Relaxed structures: Ni3GeSi2

Films of Ni3GeSi2 with (001) faces were cut to different thicknesses. Each has the bulk's composition, and bare surfaces. Indices refer to the conventional cell of the ordered crystal (Pmmn). On the tetragonal axes of the simpler crystal in which Si and Ge aren't told apart, (001) is of the type {001}. The in-plane lattice was held at the bulk's, and all atoms relaxed.

The (001) surface of Ni3GeSi2 (Pmmn), 4.8 Å film, relaxed in PBE (Quantum ESPRESSO):
12
Lattice="3.1522 0 0 0 9.843 0 0 0 16.2687" pbc="T T F"
Ni 0 3.047 6.631
Ni 0 6.796 6.631
Ni 0 0 6.759
Ge 1.576 4.922 6.961
Si 1.576 1.556 7.353
Si 1.576 8.287 7.353
Si 0 3.366 8.915
Si 0 6.477 8.915
Ge 0 0 9.307
Ni 1.576 4.922 9.51
Ni 1.576 1.875 9.637
Ni 1.576 7.968 9.637

The (001) surface of Ni3GeSi2 (Pmmn), 9.5 Å film, relaxed in PBE (Quantum ESPRESSO):
24
Lattice="3.1522 0 0 0 9.843 0 0 0 21.0285" pbc="T T F"
Ni 0 3.105 6.638
Ni 0 6.738 6.638
Ni 0 0 6.651
Ge 1.576 4.922 7.126
Si 1.576 1.593 7.331
Si 1.576 8.25 7.331
Si 0 3.284 8.895
Si 0 6.559 8.895
Ge 0 0 8.992
Ni 1.576 4.922 9.666
Ni 1.576 1.725 9.773
Ni 1.576 8.118 9.773
Ni 0 3.196 11.256
Ni 0 6.647 11.256
Ni 0 0 11.363
Ge 1.576 4.922 12.037
Si 1.576 1.637 12.134
Si 1.576 8.206 12.134
Si 0 3.328 13.698
Si 0 6.515 13.698
Ge 0 0 13.903
Ni 1.576 1.816 14.391
Ni 1.576 4.922 14.378
Ni 1.576 8.027 14.391

The (001) surface of Ni3GeSi2 (Pmmn), 14.3 Å film, relaxed in PBE (Quantum ESPRESSO):
36
Lattice="3.1522 0 0 0 9.843 0 0 0 25.7884" pbc="T T F"
Ni 0 0 6.631
Ni 0 3.109 6.629
Ni 0 6.734 6.629
Ge 1.576 4.922 7.117
Si 1.576 1.598 7.307
Si 1.576 8.245 7.307
Si 0 3.291 8.886
Si 0 6.552 8.886
Ge 0 0 8.96
Ni 1.576 4.922 9.687
Ni 1.576 1.735 9.773
Ni 1.576 8.108 9.773
Ni 0 0 11.307
Ni 0 3.218 11.258
Ni 0 6.625 11.258
Si 1.576 1.661 12.132
Ge 1.576 4.922 12.087
Si 1.576 8.182 12.132
Ge 0 0 13.702
Si 0 3.26 13.656
Si 0 6.583 13.656
Ni 1.576 1.703 14.531
Ni 1.576 4.922 14.482
Ni 1.576 8.14 14.531
Ni 0 3.187 16.015
Ni 0 6.656 16.015
Ni 0 0 16.101
Ge 1.576 4.922 16.829
Si 1.576 1.63 16.902
Si 1.576 8.213 16.902
Si 0 3.323 18.482
Si 0 6.52 18.482
Ge 0 0 18.671
Ni 1.576 1.812 19.159
Ni 1.576 4.922 19.157
Ni 1.576 8.031 19.159
